PtAg3 (Pmmm)

This crystal was derived from PtCu3 (Pmmm; itself made from Cu by substitution) by replacing Cu by Ag.

Method
Structure relaxed by PBEsol in a DFT program. Relaxed separately: the machine-learned potential PET-MAD-S 1.6.

Computing times, on virtual CPUs of a shared Intel Xeon (Granite Rapids) server
Method | k-points | One run
PBEsol | 14×11×8 | 94 s on 1 CPU
r2SCAN | 14×11×8 | 2 min on 2 CPUs
PET-MAD-S 1.6 | n/a | under 1 s on 1 CPU
One run is the wall time to compute the 4-atom cell from scratch, at fixed geometry with those k-points, plus any analysis of its bands, orbitals and charges, which differs between methods.

The plasma energy is the unscreened one, from the bands' slopes on the Fermi surface, which was sampled on a fine grid of its own, and not on the k-mesh. It is not the plasmon's energy, which is shifted by transitions between bands. Among metals that have been measured, Drude fits to optical data mostly come within 10% of such values for simple and noble metals. They are up to about 40% lower for transition metals and their compounds, and lower still for strongly correlated ones. The mean over directions is a root mean square. Spin-orbit coupling can matter with Pt: in tests on metals with 5d elements, it lowered the plasma energy by 5% typically and 17% at most. The resistivity is only the part that phonons cause in a perfect, ordered crystal, by the Boltzmann equation with harmonic phonons and no thermal expansion. In tests, half of 39 compounds measured 1.2 to 2 times PBEsol's, in part from their defects. A third measured more, carbides often several times as much, and a few somewhat less. Spin-orbit coupling is left out, and can matter with Pt: in tests with Ta, W, Re, Ir and Pt, leaving it out put the resistivity 4 to 36% low. The mean over directions is the inverse of the mean conductivity, and is near a polycrystal's value.

Properties
Method | Formation energy (eV/atom) | Volume per atom (Å³) | Resistivity from phonons at 300 K (mean over directions), in μΩ cm | Drude plasma energy (mean over directions), in eV
PBEsol | 0.009 | 16.11 | 3.77 | 6.43
PET-MAD-S 1.6 | −0.004 | 16.76 | n/a | n/a

It has no band gap in PBEsol.

Stability
At 0 K, PBEsol finds no imaginary vibration in a supercell of 72 atoms.

Structure
The crystal is orthorhombic (Pmmm). Its primitive cell in JSON:
{"lattice_angstrom": [[2.8154, 0.0, 0.0], [0.0, 4.0399, 0.0], [0.0, 0.0, 5.6657]], "species": ["Ag", "Ag", "Ag", "Pt"], "fractional": [[0.5, 0.5, 0.7536], [0.0, 0.0, 0.5], [0.5, 0.5, 0.2464], [0.0, 0.0, 0.0]]}